Relaxed structures: HNiOCl

Films of HNiOCl with (11-20) faces were cut to different thicknesses. Each has the bulk's composition, and bare surfaces. Indices refer to the conventional cell of the ordered crystal (P63mc). The in-plane lattice was held at the bulk's, and all atoms relaxed.

HNiOCl (P63mc), spin-polarized, relaxed in HSE06:
{"group": "P6_3mc", "cell": {"a": 3.295, "c": 10.884}, "sites": [["Cl", "2b", "1/3", "2/3", 0.3644], ["H", "2a", 0, 0, 0.1687], ["Ni", "2b", "1/3", "2/3", 0.0001], ["O", "2a", 0, 0, 0.0803]]}

HNiOCl (P63mc), spin-polarized, relaxed in PBEsol:
{"group": "P6_3mc", "cell": {"a": 3.242, "c": 10.436}, "sites": [["Cl", "2b", "1/3", "2/3", 0.3603], ["H", "2a", 0, 0, 0.1748], ["Ni", "2b", "1/3", "2/3", 0.9975], ["O", "2a", 0, 0, 0.0809]]}

HNiOCl (P63mc), spin-polarized, relaxed in r2SCAN:
{"group": "P6_3mc", "cell": {"a": 3.28, "c": 10.591}, "sites": [["Cl", "2b", "1/3", "2/3", 0.3602], ["H", "2a", 0, 0, 0.1727], ["Ni", "2b", "1/3", "2/3", 0.9991], ["O", "2a", 0, 0, 0.0815]]}

HNiOCl (P63mc), spin-polarized, relaxed in r2SCAN+rVV10:
{"group": "P6_3mc", "cell": {"a": 3.264, "c": 10.378}, "sites": [["Cl", "2b", "1/3", "2/3", 0.3565], ["H", "2a", 0, 0, 0.1757], ["Ni", "2b", "1/3", "2/3", 0.9989], ["O", "2a", 0, 0, 0.0824]]}

The (11-20) surface of HNiOCl (P63mc), 5.0 Å film, spin-polarized, relaxed in HSE06:
24
Lattice="10.8893 0 0 0 5.7068 0 0 0 16.3187" pbc="T T F"
Cl 6.717 0.961 6.229
Cl 1.273 4.746 6.229
H 9.098 2.484 6.643
H 3.654 3.222 6.643
Ni 0.035 0.835 6.724
O 10.057 2.506 6.699
O 4.613 3.201 6.699
Ni 5.479 4.872 6.724
H 3.598 0.143 8.159
O 4.56 0.214 8.159
Cl 1.657 1.826 8.159
Ni 5.442 2.075 8.159
Ni 10.887 3.631 8.159
Cl 7.102 3.881 8.159
O 10.004 5.492 8.159
H 9.043 5.563 8.159
Ni 0.035 0.835 9.595
O 10.057 2.506 9.62
O 4.613 3.201 9.62
Ni 5.479 4.872 9.595
H 9.098 2.484 9.676
H 3.654 3.222 9.676
Cl 6.717 0.961 10.089
Cl 1.273 4.746 10.089

The (11-20) surface of HNiOCl (P63mc), 5.0 Å film, spin-polarized, relaxed in PBEsol:
24
Lattice="10.4394 0 0 0 5.615 0 0 0 16.3187" pbc="T T F"
Cl 6.507 0.942 6.335
Cl 1.288 4.673 6.335
H 8.658 2.437 6.723
O 9.635 2.492 6.708
O 4.415 3.123 6.708
H 3.438 3.178 6.723
Ni 0.054 0.835 6.769
Ni 5.274 4.78 6.769
H 3.365 0.13 8.159
O 4.347 0.215 8.159
Cl 1.637 1.824 8.159
Ni 5.246 2.013 8.159
Ni 0.026 3.602 8.159
Cl 6.857 3.791 8.159
O 9.566 5.4 8.159
H 8.584 5.485 8.159
Ni 0.054 0.835 9.55
Ni 5.274 4.78 9.55
H 8.658 2.437 9.596
O 9.635 2.492 9.611
O 4.415 3.123 9.611
H 3.438 3.178 9.596
Cl 6.507 0.942 9.984
Cl 1.288 4.673 9.984

The (11-20) surface of HNiOCl (P63mc), 5.0 Å film, spin-polarized, relaxed in r2SCAN:
24
Lattice="10.5883 0 0 0 5.6804 0 0 0 16.3187" pbc="T T F"
Cl 6.586 0.937 6.268
Cl 1.292 4.743 6.268
Ni 0.045 0.855 6.733
H 8.802 2.479 6.679
O 9.765 2.522 6.701
H 3.508 3.201 6.679
O 4.471 3.159 6.701
Ni 5.34 4.825 6.733
H 3.451 0.087 8.159
O 4.415 0.184 8.159
Cl 1.652 1.845 8.159
Ni 5.305 2.037 8.159
Ni 0.011 3.643 8.159
Cl 6.946 3.835 8.159
O 9.709 5.497 8.159
H 8.745 5.593 8.159
Ni 0.045 0.855 9.586
H 8.802 2.479 9.64
O 9.765 2.522 9.618
H 3.508 3.201 9.64
O 4.471 3.159 9.618
Ni 5.34 4.825 9.586
Cl 6.586 0.937 10.05
Cl 1.292 4.743 10.05

The (11-20) surface of HNiOCl (P63mc), 5.0 Å film, spin-polarized, relaxed in r2SCAN+rVV10:
24
Lattice="10.3744 0 0 0 5.6538 0 0 0 16.3187" pbc="T T F"
Cl 6.498 0.874 6.282
Cl 1.311 4.78 6.282
Ni 0.043 0.91 6.732
H 8.597 2.54 6.674
O 9.56 2.579 6.696
H 3.41 3.114 6.674
O 4.373 3.075 6.696
Ni 5.23 4.743 6.732
H 3.345 0.019 8.159
O 4.31 0.12 8.159
Cl 1.645 1.893 8.159
Ni 5.206 1.963 8.159
Ni 0.019 3.69 8.159
Cl 6.832 3.761 8.159
O 9.497 5.534 8.159
H 8.532 5.635 8.159
Ni 0.043 0.91 9.587
H 8.597 2.54 9.645
O 9.56 2.579 9.623
H 3.41 3.114 9.645
O 4.373 3.075 9.623
Ni 5.23 4.743 9.587
Cl 6.498 0.874 10.036
Cl 1.311 4.78 10.036

The (11-20) surface of HNiOCl (P63mc), 6.6 Å film, spin-polarized, relaxed in HSE06:
32
Lattice="10.8893 0 0 0 5.7068 0 0 0 17.978" pbc="T T F"
Cl 6.586 1.288 6.118
Cl 1.141 4.419 6.118
H 9.012 2.178 6.69
H 3.568 3.529 6.69
Ni 10.872 0.52 6.792
O 9.97 2.174 6.763
O 4.525 3.532 6.763
Ni 5.427 5.187 6.792
Ni 5.507 2.365 8.038
Ni 0.062 3.342 8.038
Cl 1.639 1.506 8.104
Cl 7.083 4.201 8.104
H 3.712 0.521 8.328
O 4.676 0.509 8.298
H 9.157 5.185 8.328
O 10.121 5.198 8.298
H 9.157 2.332 9.651
O 10.121 2.344 9.68
H 3.712 3.375 9.651
O 4.676 3.362 9.68
Ni 0.062 0.488 9.94
Cl 7.083 1.348 9.874
Cl 1.639 4.359 9.874
Ni 5.507 5.219 9.94
O 4.525 0.679 11.215
Ni 5.427 2.333 11.186
Ni 10.872 3.373 11.186
O 9.97 5.028 11.215
H 3.568 0.676 11.288
H 9.012 5.031 11.288
Cl 1.141 1.566 11.86
Cl 6.586 4.141 11.86

The (11-20) surface of HNiOCl (P63mc), 6.6 Å film, spin-polarized, relaxed in PBEsol:
32
Lattice="10.4394 0 0 0 5.615 0 0 0 17.978" pbc="T T F"
Cl 6.385 1.19 6.23
Cl 1.166 4.425 6.23
Ni 0.013 0.604 6.826
H 8.579 2.191 6.796
O 9.558 2.24 6.765
H 3.36 3.424 6.796
O 4.338 3.375 6.765
Ni 5.233 5.011 6.826
Cl 1.607 1.555 8.144
Ni 5.3 2.233 8.068
Ni 0.08 3.382 8.068
Cl 6.826 4.06 8.144
H 3.48 0.429 8.306
O 4.465 0.411 8.313
H 8.7 5.186 8.306
O 9.685 5.204 8.313
H 8.7 2.378 9.672
O 9.685 2.397 9.665
H 3.48 3.237 9.672
O 4.465 3.218 9.665
Cl 6.826 1.252 9.835
Cl 1.607 4.363 9.835
Ni 0.08 0.574 9.91
Ni 5.3 5.041 9.91
H 3.36 0.616 11.182
O 4.338 0.567 11.213
Ni 5.233 2.204 11.152
Ni 0.013 3.411 11.152
H 8.579 4.999 11.182
O 9.558 5.048 11.213
Cl 1.166 1.618 11.748
Cl 6.385 3.997 11.748

The (11-20) surface of HNiOCl (P63mc), 6.6 Å film, spin-polarized, relaxed in r2SCAN:
32
Lattice="10.5883 0 0 0 5.6804 0 0 0 17.978" pbc="T T F"
Cl 6.472 1.002 6.178
Cl 1.178 4.679 6.178
Ni 10.582 0.796 6.805
H 8.726 2.441 6.767
O 9.689 2.451 6.763
H 3.431 3.239 6.767
O 4.395 3.23 6.763
Ni 5.287 4.885 6.805
Cl 1.639 1.769 8.126
Ni 5.367 2.074 8.054
Ni 0.073 3.606 8.054
Cl 6.933 3.912 8.126
H 3.548 0.211 8.328
O 4.515 0.225 8.304
H 8.842 5.47 8.328
O 9.809 5.456 8.304
H 8.842 2.629 9.65
O 9.809 2.616 9.674
H 3.548 3.051 9.65
O 4.515 3.065 9.674
Ni 0.073 0.766 9.924
Cl 6.933 1.072 9.852
Cl 1.639 4.609 9.852
Ni 5.367 4.914 9.924
H 3.431 0.399 11.211
O 4.395 0.389 11.215
Ni 5.287 2.045 11.173
Ni 10.582 3.636 11.173
H 8.726 5.282 11.211
O 9.689 5.291 11.215
Cl 1.178 1.838 11.8
Cl 6.472 3.842 11.8

The (11-20) surface of HNiOCl (P63mc), 6.6 Å film, spin-polarized, relaxed in r2SCAN+rVV10:
32
Lattice="10.3744 0 0 0 5.6538 0 0 0 17.978" pbc="T T F"
Cl 6.393 0.952 6.198
Cl 1.206 4.702 6.198
Ni 10.371 0.838 6.803
H 8.523 2.479 6.771
O 9.488 2.494 6.758
H 3.336 3.175 6.771
O 4.3 3.159 6.758
Ni 5.184 4.816 6.803
Cl 1.631 1.801 8.139
Ni 5.261 2.014 8.062
Ni 0.074 3.639 8.062
Cl 6.818 3.852 8.139
H 3.44 0.153 8.32
O 4.408 0.172 8.301
H 8.628 5.5 8.32
O 9.596 5.482 8.301
H 8.628 2.674 9.658
O 9.596 2.655 9.677
H 3.44 2.98 9.658
O 4.408 2.999 9.677
Cl 6.818 1.026 9.839
Cl 1.631 4.628 9.839
Ni 0.074 0.813 9.917
Ni 5.261 4.841 9.917
H 3.336 0.348 11.207
O 4.3 0.333 11.22
Ni 5.184 1.989 11.175
Ni 10.371 3.665 11.175
H 8.523 5.306 11.207
O 9.488 5.321 11.22
Cl 1.206 1.875 11.78
Cl 6.393 3.779 11.78

The (11-20) surface of HNiOCl (P63mc), 8.3 Å film, spin-polarized, relaxed in HSE06:
40
Lattice="10.8893 0 0 0 5.7068 0 0 0 19.6374" pbc="T T F"
Cl 6.448 1.144 6.094
Cl 1.003 4.563 6.094
Ni 10.771 0.669 6.79
H 8.935 2.363 6.847
H 3.49 3.343 6.847
Ni 5.326 5.038 6.79
O 9.893 2.332 6.886
O 4.449 3.375 6.886
Cl 1.635 1.63 8.01
Cl 7.08 4.077 8.01
Ni 5.503 2.208 8.118
Ni 0.058 3.498 8.118
H 3.688 0.321 8.434
O 4.648 0.343 8.352
H 9.133 5.386 8.434
O 10.093 5.364 8.352
Ni 0.223 0.667 9.819
Cl 7.116 1.234 9.819
H 9.297 2.454 9.819
O 10.257 2.534 9.819
O 4.813 3.173 9.819
H 3.852 3.253 9.819
Cl 1.671 4.472 9.819
Ni 5.668 5.04 9.819
H 3.688 0.321 11.203
H 9.133 5.386 11.203
O 4.648 0.343 11.285
O 10.093 5.364 11.285
Ni 5.503 2.208 11.519
Ni 0.058 3.498 11.519
Cl 1.635 1.63 11.627
Cl 7.08 4.077 11.627
Ni 10.771 0.669 12.847
O 9.893 2.332 12.751
H 8.935 2.363 12.791
H 3.49 3.343 12.791
O 4.449 3.375 12.751
Ni 5.326 5.038 12.847
Cl 6.448 1.144 13.544
Cl 1.003 4.563 13.544

The (11-20) surface of HNiOCl (P63mc), 8.3 Å film, spin-polarized, relaxed in PBEsol:
40
Lattice="10.4394 0 0 0 5.615 0 0 0 19.6374" pbc="T T F"
Cl 6.263 1.084 6.226
Cl 1.044 4.531 6.226
Ni 10.354 0.71 6.842
Ni 5.134 4.905 6.842
H 8.508 2.349 6.934
O 9.485 2.36 6.882
H 3.288 3.266 6.934
O 4.265 3.255 6.882
Cl 1.602 1.65 8.063
Ni 5.298 2.123 8.149
Ni 0.078 3.492 8.149
Cl 6.822 3.965 8.063
H 3.462 0.267 8.444
O 4.444 0.297 8.379
H 8.682 5.348 8.444
O 9.663 5.318 8.379
Ni 0.233 0.7 9.819
Cl 6.866 1.178 9.819
H 8.83 2.441 9.819
O 9.807 2.54 9.819
O 4.588 3.075 9.819
H 3.61 3.174 9.819
Cl 1.647 4.437 9.819
Ni 5.452 4.915 9.819
H 3.462 0.267 11.193
H 8.682 5.348 11.193
O 4.444 0.297 11.258
O 9.663 5.318 11.258
Ni 5.298 2.123 11.488
Ni 0.078 3.492 11.488
Cl 1.602 1.65 11.574
Cl 6.822 3.965 11.574
H 8.508 2.349 12.703
H 3.288 3.266 12.703
Ni 10.354 0.71 12.796
O 9.485 2.36 12.756
O 4.265 3.255 12.756
Ni 5.134 4.905 12.796
Cl 6.263 1.084 13.411
Cl 1.044 4.531 13.411

The (11-20) surface of HNiOCl (P63mc), 8.3 Å film, spin-polarized, relaxed in r2SCAN:
40
Lattice="10.5883 0 0 0 5.6804 0 0 0 19.6374" pbc="T T F"
Cl 6.327 1.076 6.145
Cl 1.033 4.604 6.145
Ni 10.485 0.731 6.808
Ni 5.191 4.949 6.808
H 8.643 2.397 6.891
O 9.607 2.39 6.887
H 3.349 3.283 6.891
O 4.312 3.291 6.887
Cl 1.63 1.693 8.031
Cl 6.924 3.987 8.031
Ni 5.359 2.129 8.129
Ni 0.064 3.552 8.129
O 4.506 0.27 8.367
O 9.801 5.411 8.367
H 3.543 0.226 8.453
H 8.837 5.455 8.453
Ni 0.233 0.737 9.819
Cl 6.969 1.159 9.819
H 8.99 2.517 9.819
O 9.954 2.598 9.819
O 4.66 3.083 9.819
H 3.696 3.164 9.819
Cl 1.675 4.521 9.819
Ni 5.527 4.943 9.819
H 3.543 0.226 11.185
H 8.837 5.455 11.185
O 4.506 0.27 11.271
O 9.801 5.411 11.271
Ni 5.359 2.129 11.508
Ni 0.064 3.552 11.508
Cl 1.63 1.693 11.607
Cl 6.924 3.987 11.607
H 8.643 2.397 12.746
O 9.607 2.39 12.75
H 3.349 3.283 12.746
O 4.312 3.291 12.75
Ni 10.485 0.731 12.829
Ni 5.191 4.949 12.829
Cl 6.327 1.076 13.492
Cl 1.033 4.604 13.492

The (11-20) surface of HNiOCl (P63mc), 8.3 Å film, spin-polarized, relaxed in r2SCAN+rVV10:
40
Lattice="10.3744 0 0 0 5.6538 0 0 0 19.6374" pbc="T T F"
Cl 6.261 1.025 6.172
Cl 1.074 4.628 6.172
Ni 10.286 0.775 6.809
Ni 5.099 4.879 6.809
H 8.448 2.426 6.888
O 9.412 2.432 6.875
H 3.261 3.228 6.888
O 4.224 3.221 6.875
Cl 1.625 1.733 8.054
Ni 5.25 2.068 8.136
Ni 0.063 3.586 8.136
Cl 6.813 3.921 8.054
H 3.436 0.166 8.445
O 4.4 0.215 8.363
O 9.587 5.438 8.363
H 8.623 5.487 8.445
Ni 0.218 0.787 9.819
Cl 6.849 1.108 9.819
H 8.762 2.566 9.819
O 9.727 2.641 9.819
O 4.54 3.012 9.819
H 3.575 3.088 9.819
Cl 1.662 4.546 9.819
Ni 5.406 4.867 9.819
H 3.436 0.166 11.193
H 8.623 5.487 11.193
O 4.4 0.215 11.274
O 9.587 5.438 11.274
Ni 5.25 2.068 11.502
Ni 0.063 3.586 11.502
Cl 1.625 1.733 11.584
Cl 6.813 3.921 11.584
H 8.448 2.426 12.749
H 3.261 3.228 12.749
Ni 10.286 0.775 12.828
O 9.412 2.432 12.763
O 4.224 3.221 12.763
Ni 5.099 4.879 12.828
Cl 6.261 1.025 13.466
Cl 1.074 4.628 13.466
